Relaxed structures: Ga5Al3Se8

The amount of Cd in Ga5Al3Se8 was varied, by putting it in place of one Al atom (site 2 of 3) in cells of 64 and 32 atoms. In each cell the atoms and the lattice relaxed.

Cd substituting for Al (site 2 of 3) in Ga5Al3Se8 (P3m1), 8.33% Cd, spin-polarized, relaxed in PBE+D3(BJ):
{"group": "P3m1", "cell": {"a": 7.55, "c": 31.76}, "sites": [["Al", "1b", "1/3", "2/3", 0.7892], ["Al", "1c", "2/3", "1/3", 0.5374], ["Al", "3d", 0.0132, 0.5066, 0.2909], ["Al", "3d", 0.1665, 0.3329, 0.5374], ["Al", "3d", 0.3333, 0.1666, 0.7892], ["Cd", "1a", 0, 0, 0.2825], ["Ga", "1a", 0, 0, 0.2028], ["Ga", "1b", "1/3", "2/3", 0.711], ["Ga", "1c", "2/3", "1/3", 0.0383], ["Ga", "1c", "2/3", "1/3", 0.4591], ["Ga", "1c", "2/3", "1/3", 0.9613], ["Ga", "3d", 0.0053, 0.5027, 0.2117], ["Ga", "3d", 0.1665, 0.3329, 0.4591], ["Ga", "3d", 0.1668, 0.3337, 0.9614], ["Ga", "3d", 0.167, 0.334, 0.0383], ["Ga", "3d", 0.3333, 0.1666, 0.711], ["Se", "1a", 0, 0, 0.0748], ["Se", "1a", 0, 0, 0.9243], ["Se", "1b", "1/3", "2/3", 0.4223], ["Se", "1b", "1/3", "2/3", 0.5731], ["Se", "1c", "2/3", "1/3", 0.176], ["Se", "1c", "2/3", "1/3", 0.3207], ["Se", "1c", "2/3", "1/3", 0.6736], ["Se", "1c", "2/3", "1/3", 0.825], ["Se", "3d", 0.1667, 0.3333, 0.825], ["Se", "3d", 0.1667, 0.3334, 0.6736], ["Se", "3d", 0.1704, 0.3408, 0.3266], ["Se", "3d", 0.1711, 0.3423, 0.1708], ["Se", "3d", 0.3334, 0.1667, 0.5733], ["Se", "3d", 0.3335, 0.1668, 0.4219], ["Se", "3d", 0.5, 0, 0.9242], ["Se", "3d", 0.5002, 0.0003, 0.0751]]}

Cd substituting for Al (site 2 of 3) in Ga5Al3Se8 (P3m1), 16.7% Cd, spin-polarized, relaxed in PBE+D3(BJ):
32
Lattice="3.7674 0 0 -1.8837 -3.2626 0 0 0 -63.9121" pbc="T T T"
Ga 0 0 -62.635
Se 1.884 -1.088 -61.45
Se 0 0 -58.286
Al 0 -2.175 -57.145
Ga 0 -2.175 -54.659
Se 0 0 -53.468
Se 0 -2.175 -50.278
Al 0 0 -49.137
Ga 0 0 -46.652
Se 0 -2.175 -45.462
Se 0 0 -42.308
Al 1.884 -1.088 -41.167
Ga 1.884 -1.088 -38.682
Se 0 0 -37.492
Se 1.884 -1.088 -34.338
Ga 0 0 -33.166
Ga 0 0 -30.723
Se 1.884 -1.088 -29.54
Se 0 0 -26.372
Al 0 -2.175 -25.23
Ga 0 -2.175 -22.744
Se 0 0 -21.553
Se 0 -2.175 -18.348
Al 0 0 -17.205
Ga 0 0 -14.718
Se 0 -2.175 -13.534
Se 0 0 -10.663
Cd 1.884 -1.088 -9.176
Ga 1.884 -1.088 -6.596
Se 0 0 -5.398
Se 1.884 -1.088 -2.34
Ga 0 0 -1.168

Cd substituting for Al (site 2 of 3) in Ga5Al3Se8 (P3m1), 16.7% Cd, spin-polarized, relaxed in r2SCAN+D3(BJ):
32
Lattice="3.761 0 0 -1.8805 -3.2571 0 0 0 -64.6145" pbc="T T T"
Ga 0 0 -63.364
Se 1.88 -1.086 -62.206
Se 0 0 -58.878
Al 0 -2.171 -57.76
Ga 0 -2.171 -55.277
Se 0 0 -54.112
Se 0 -2.171 -50.781
Al 0 0 -49.664
Ga 0 0 -47.181
Se 0 -2.171 -46.016
Se 0 0 -42.716
Al 1.88 -1.086 -41.599
Ga 1.88 -1.086 -39.117
Se 0 0 -37.952
Se 1.88 -1.086 -34.658
Ga 0 0 -33.513
Ga 0 0 -31.083
Se 1.88 -1.086 -29.926
Se 0 0 -26.601
Al 0 -2.171 -25.483
Ga 0 -2.171 -22.999
Se 0 0 -21.834
Se 0 -2.171 -18.488
Al 0 0 -17.37
Ga 0 0 -14.886
Se 0 -2.171 -13.732
Se 0 0 -10.713
Cd 1.88 -1.086 -9.256
Ga 1.88 -1.086 -6.681
Se 0 0 -5.514
Se 1.88 -1.086 -2.325
Ga 0 0 -1.181
